Crystal record: Bi4S4I3Cl (P3m1)

Bi4S4I3Cl was derived from BiSBr (P3m1) by replacing Br by Cl, then replacing 75% of the Cl by I in an ordered pattern.

We optimised the atoms and lattice with plane-wave r2SCAN+D3(BJ) in our DFT code, keeping the symmetry. For comparison we relaxed it with the hybrid HSE06+D3(BJ) (our DFT code) and rVV10 (our DFT code).

Computing times, on virtual CPUs of a shared AMD EPYC server
Method | k-points | One run
r2SCAN+D3(BJ) (our DFT code) | 5×4×4 | 88 s on 1 CPU
rVV10 (our DFT code) | 5×4×4 | 49 s on 1 CPU
r2SCAN+D4 (VASP) | 5×4×4 | not given
HSEsol (our DFT code) | 3×2×2 | 75 s on 1 CPU
HSE06+D3(BJ) (our DFT code) | 3×2×2 | 82 s on 1 CPU
One run is the wall time to compute the 12-atom cell from scratch, at fixed geometry with those k-points, plus any analysis of its bands, orbitals and charges, which differs between methods. Semilocal runs correct the energies, forces and stresses of HSE06+D3(BJ) (our DFT code) for a coarse k-mesh, and a single run's time leaves them out.

Spin-orbit coupling is left out of the properties listed below, though the crystal holds Bi and I. The formation energy's elemental references include the I2 molecule and the S8 molecule. HSE06+D3(BJ) (our DFT code): In tests on layered crystals, this functional made a layer's own lattice about 1% too small, and put the layers about 3% too close. The HSE06+D3(BJ) k-mesh is coarse, which can put its gap about 0.05 eV off.

data_Bi4S4I3Cl
_symmetry_space_group_name_H-M 'P3m1'
_symmetry_Int_Tables_number 156
_cell_length_a 8.212
_cell_length_b 8.212
_cell_length_c 6.597
_cell_angle_alpha 90
_cell_angle_beta 90
_cell_angle_gamma 120
loop_
_atom_site_label
_atom_site_fract_x
_atom_site_fract_y
_atom_site_fract_z
S1 0.3319 0.166 0.2174
S2 0.3333 0.6667 0.2129
Cl1 0 0 0.7467
I1 0.501 0.002 0.6794
Bi1 0.1659 0.3318 0.0089
Bi2 0.6667 0.3333 0.0123

Property | r2SCAN+D3(BJ) | HSE06+D3(BJ) | rVV10
Band gap (eV) | 2.03 | 2.32 | 1.55
Formation energy (eV/atom) | −0.663 | −0.658 | −0.681
Volume per atom (Å³) | 32.11 | 30.18 | 32.52
Bulk modulus (GPa) | n/a | 27 | 24
Harmonic-mean electron mass (m_e) | 0.819 | 0.803 | 0.746
Shear modulus (GPa) | n/a | 14 | 12

In r2SCAN+D3(BJ) the gap is indirect; the valence edge is mainly S p and I p; the conduction edge is mainly Bi p.

At 0 K, r2SCAN+D3(BJ) finds no imaginary vibration at the zone centre. Its r2SCAN+D3(BJ) energy of mixing from BiSCl and BiSI in the P3m1 structure is +3 meV/atom.